Relaxed structures: Cu2GaScO4

One point defect at a time was put into Cu2GaScO4: O vacancy (next to 1 Cu); Sc vacancy; Ga vacancy. The perfect cell has 32 atoms. Its lattice was held, and the atoms relaxed.

A neutral O vacancy (next to 1 Cu) in Cu2GaScO4 (P-3m1), 32-atom cell, relaxed in PBEsol (VASP):
{"group": "P3m1", "cell": {"a": 6.185, "c": 11.39}, "sites": [["Cu", "1b", "1/3", "2/3", 0.2759], ["Cu", "1c", "2/3", "1/3", 0.752], ["Cu", "3d", 0.1755, 0.351, 0.7511], ["Cu", "3d", 0.3221, 0.161, 0.2468], ["Ga", "1a", 0, 0, 0.9966], ["Ga", "3d", 0.0034, 0.5017, 0.0029], ["O", "1b", "1/3", "2/3", 0.0914], ["O", "1c", "2/3", "1/3", 0.5894], ["O", "1c", "2/3", "1/3", 0.9146], ["O", "3d", 0.1677, 0.3354, 0.9132], ["O", "3d", 0.173, 0.346, 0.5897], ["O", "3d", 0.326, 0.163, 0.4069], ["O", "3d", 0.3309, 0.1655, 0.0851], ["Sc", "1a", 0, 0, 0.5087], ["Sc", "3d", 0.5016, 0.0033, 0.4927]]}

A neutral Sc vacancy in Cu2GaScO4 (P-3m1), 32-atom cell, spin-polarized, relaxed in PBEsol (VASP):
{"group": "P-3m1", "cell": {"a": 6.185, "c": 11.39}, "sites": [["Cu", "2d", "1/3", "2/3", 0.2465], ["Cu", "6i", 0.1829, 0.3657, 0.7536], ["Ga", "1a", 0, 0, 0], ["Ga", "3e", 0, 0.5, 0], ["O", "2d", "1/3", "2/3", 0.0852], ["O", "2d", "1/3", "2/3", 0.4037], ["O", "6i", 0.1671, 0.3342, 0.9152], ["O", "6i", 0.1788, 0.3576, 0.6003], ["Sc", "3f", 0, 0.5, 0.5]]}

A neutral Ga vacancy in Cu2GaScO4 (P-3m1), 32-atom cell, spin-polarized, relaxed in PBEsol (VASP):
{"group": "P-3m1", "cell": {"a": 6.185, "c": 11.39}, "sites": [["Cu", "2d", "1/3", "2/3", 0.2488], ["Cu", "6i", 0.1871, 0.3742, 0.7549], ["Ga", "3e", 0, 0.5, 0], ["O", "2d", "1/3", "2/3", 0.0916], ["O", "2d", "1/3", "2/3", 0.4081], ["O", "6i", 0.1664, 0.3328, 0.5944], ["O", "6i", 0.1836, 0.3672, 0.9103], ["Sc", "1b", 0, 0, 0.5], ["Sc", "3f", 0, 0.5, 0.5]]}
